Mg3AgAl3Ge2 (P-62m)

Mg3AgAl3Ge2 was derived from Mg3PdAl3Ge2 (P-62m) by replacing Pd by Ag.

r2SCAN: meta-GGA DFT (our DFT code), gave the structure
PBEsol: plane-wave DFT (our DFT code), relaxed for itself
PET-MAD-S 1.6: machine-learned potential, relaxed for itself

Computing times, on virtual CPUs of a shared AMD EPYC server
Method | k-points | One run
r2SCAN (our DFT code) | 6×6×9 | 50 s on 1 CPU
PBEsol (our DFT code) | 6×6×9 | 32 s on 1 CPU
SCAN+rVV10 (VASP) | 6×6×9 | not given
revTPSS (VASP) | 6×6×9 | not given
HSE06 (our DFT code) | 6×6×9 | 67 s on 8 CPUs
PET-MAD-S 1.6 | n/a | under 1 s on 1 CPU
One run is the wall time to compute the 9-atom cell from scratch, at fixed geometry with those k-points, plus any analysis of its bands, orbitals and charges, which differs between methods.

The resistivity is only the part that phonons cause in a perfect, ordered crystal, by the Boltzmann equation with harmonic phonons and no thermal expansion. In tests, half of 74 compounds measured 1.1 to 2 times r2SCAN's value, or 1.2 to 2.1 times PBEsol's, in part from their defects. A quarter measured more, carbides often several times as much, and a few about a third less than was computed. The mean over directions is the inverse of the mean conductivity, and is near a polycrystal's value.

data_Mg3AgAl3Ge2
_symmetry_space_group_name_H-M 'P-62m'
_symmetry_Int_Tables_number 189
_cell_length_a 6.743
_cell_length_b 6.743
_cell_length_c 4.143
_cell_angle_alpha 90
_cell_angle_beta 90
_cell_angle_gamma 120
loop_
_atom_site_label
_atom_site_fract_x
_atom_site_fract_y
_atom_site_fract_z
Mg1 0 0.588 0
Al1 0 0.2473 0.5
Ge1 0.3333 0.6667 0.5
Ag1 0 0 0

Property | Method and value
Formation energy (eV/atom) | r2SCAN gives −0.152, PBEsol gives −0.174, PET-MAD-S 1.6 gives −0.156
Volume per atom (Å³) | r2SCAN gives 18.12, PBEsol gives 18.11, PET-MAD-S 1.6 gives 18.14
Resistivity from phonons at 300 K (mean over directions), in μΩ cm | r2SCAN gives 23.9, PBEsol gives 19.2
Bulk modulus (GPa) | PBEsol gives 72, PET-MAD-S 1.6 gives 69

It has no band gap in r2SCAN. It has none in HSE06 either.

At 0 K, r2SCAN finds no imaginary vibration in a supercell of 108 atoms.